Relaxed structures: Hf2V3Co

Hydrostatic pressure was applied to Hf2V3Co. The atoms and the lattice relaxed at each pressure.

Hf2V3Co (R-3m), relaxed in PBEsol (VASP):
{"group": "R-3m", "cell": {"a": 5.035, "c": 12.333}, "sites": [["Co", "3a", 0, 0, 0], ["Hf", "6c", 0, 0, 0.3741], ["V", "9d", 0, 0.5, 0.5]]}

Hf2V3Co (R-3m), at 5 GPa, relaxed in r2SCAN (VASP):
{"group": "R-3m", "cell": {"a": 5.045, "c": 12.252}, "sites": [["Co", "3a", 0, 0, 0], ["Hf", "6c", 0, 0, 0.3743], ["V", "9d", 0, 0.5, 0.5]]}

Hf2V3Co (R-3m), at 5 GPa, relaxed in PBEsol (VASP):
{"group": "R-3m", "cell": {"a": 4.985, "c": 12.25}, "sites": [["Co", "3a", 0, 0, 0], ["Hf", "6c", 0, 0, 0.374], ["V", "9d", 0, 0.5, 0.5]]}

Hf2V3Co (R-3m), at 10 GPa, relaxed in r2SCAN (VASP):
{"group": "R-3m", "cell": {"a": 4.998, "c": 12.178}, "sites": [["Co", "3a", 0, 0, 0], ["Hf", "6c", 0, 0, 0.3742], ["V", "9d", 0, 0.5, 0.5]]}

Hf2V3Co (R-3m), at 10 GPa, relaxed in PBEsol (VASP):
{"group": "R-3m", "cell": {"a": 4.94, "c": 12.176}, "sites": [["Co", "3a", 0, 0, 0], ["Hf", "6c", 0, 0, 0.3739], ["V", "9d", 0, 0.5, 0.5]]}

Hf2V3Co (R-3m), at 15 GPa, relaxed in r2SCAN (VASP):
{"group": "R-3m", "cell": {"a": 4.955, "c": 12.113}, "sites": [["Co", "3a", 0, 0, 0], ["Hf", "6c", 0, 0, 0.3741], ["V", "9d", 0, 0.5, 0.5]]}

Hf2V3Co (R-3m), at 15 GPa, relaxed in PBEsol (VASP):
{"group": "R-3m", "cell": {"a": 4.898, "c": 12.111}, "sites": [["Co", "3a", 0, 0, 0], ["Hf", "6c", 0, 0, 0.3738], ["V", "9d", 0, 0.5, 0.5]]}
